Relaxed structures: Cd2SeTe

In Cd2SeTe, every Cd atom was replaced by Zn, Hg or Pb. Each began in the structure of Cd2SeTe, and the atoms and the lattice relaxed within its symmetry.

Cd2SeTe (P-4m2), relaxed in PBE+U (Quantum ESPRESSO):
{"group": "P-4m2", "cell": {"a": 4.542, "c": 6.402}, "sites": [["Cd", "2g", 0, 0.5, 0.2327], ["Se", "1b", 0.5, 0.5, 0], ["Te", "1d", 0, 0, 0.5]]}

Zn2SeTe (P-4m2), relaxed in PBE+U (Quantum ESPRESSO):
{"group": "P-4m2", "cell": {"a": 4.226, "c": 5.951}, "sites": [["Se", "1b", 0.5, 0.5, 0], ["Te", "1d", 0, 0, 0.5], ["Zn", "2g", 0, 0.5, 0.232]]}

Hg2SeTe (P-4m2), relaxed in PBE+U (Quantum ESPRESSO):
{"group": "P-4m2", "cell": {"a": 4.58, "c": 6.454}, "sites": [["Hg", "2g", 0, 0.5, 0.2343], ["Se", "1b", 0.5, 0.5, 0], ["Te", "1d", 0, 0, 0.5]]}

Pb2SeTe (P-4m2), unstable to distortion according to a learned potential, relaxed in PBE+U (Quantum ESPRESSO):
{"group": "P-4m2", "cell": {"a": 5.028, "c": 7.084}, "sites": [["Pb", "2g", 0, 0.5, 0.2281], ["Se", "1b", 0.5, 0.5, 0], ["Te", "1d", 0, 0, 0.5]]}

Hg2SeTe (P-4m2), held on the lattice of Cd2SeTe, relaxed in PBE+U (Quantum ESPRESSO):
{"group": "P-4m2", "cell": {"a": 4.542, "c": 6.402}, "sites": [["Hg", "2g", 0, 0.5, 0.234], ["Se", "1b", 0.5, 0.5, 0], ["Te", "1d", 0, 0, 0.5]]}
